Li2Sc2SiS6 (Cc)

Li2Sc2SiS6 was modelled from Li2In2SiS6 (Cc) by replacing In by Sc.

We optimised the atoms and lattice with plane-wave HSE06 in our DFT code, keeping the symmetry. For comparison we relaxed it with r2SCAN (our DFT code) and the machine-learned potential MACE-MPA-0+D3(BJ).

Computing times, on virtual CPUs of a shared AMD EPYC server
Method | k-points | One run
HSE06 (our DFT code) | 3×3×2 | 1.8 min on 2 CPUs
r2SCAN (our DFT code) | 4×4×2 | 88 s on 1 CPU
LMBJ (VASP) | 4×4×2 | not given
RS-DDH (our DFT code) | 2×2×1 | 50 s on 1 CPU
MACE-MPA-0+D3(BJ) | n/a | under 1 s on 1 CPU
One run is the wall time to compute the 22-atom cell from scratch, at fixed geometry with those k-points, plus any analysis of its bands, orbitals and charges, which differs between methods. One run of RS-DDH (our DFT code) leaves out the run for its permittivity. Semilocal runs correct the energies, forces and stresses of HSE06 (our DFT code) for a coarse k-mesh, and a single run's time leaves them out.

An atom moved by 0.8 Å as the cell relaxed, so its bonds may not be those that it was built with. The formation energy's elemental references include the S8 molecule. The HSE06 k-mesh is coarse, which can put its gap about 0.05 eV off.

data_Li2Sc2SiS6
_symmetry_space_group_name_H-M 'Cc'
_symmetry_Int_Tables_number 9
_cell_length_a 11.511
_cell_length_b 7.452
_cell_length_c 12.355
_cell_angle_alpha 90
_cell_angle_beta 114.72
_cell_angle_gamma 90
loop_
_atom_site_label
_atom_site_fract_x
_atom_site_fract_y
_atom_site_fract_z
Li1 0.037 0.0424 0.9966
Li2 0.2933 0.2193 0.8274
Si1 0.222 0.2929 0.2648
S1 0.4865 0.225 0.0089
S2 0.3258 0.2992 0.4511
S3 0.3036 0.474 0.1819
S4 0.2421 0.0419 0.1925
S5 0.1089 0.2401 0.8785
S6 0.0302 0.348 0.2368
Sc1 0.4429 0.1759 0.1838
Sc2 0.1399 0.4534 0.4607

Property | HSE06 | r2SCAN | MACE-MPA-0+D3(BJ)
Band gap (eV) | 3.73 | 2.90 | n/a
Formation energy (eV/atom) | −1.547 | −1.602 | −1.491
Volume per atom (Å³) | 21.88 | 21.69 | 20.11
Bulk modulus (GPa) | 26 | 32 | 37
Shear modulus (GPa) | 14 | 15 | 16

LDA in the program GPAW has no result, as it didn't converge within the allowed steps.

At 0 K, PBEsol in our DFT code finds no imaginary vibration at the zone centre.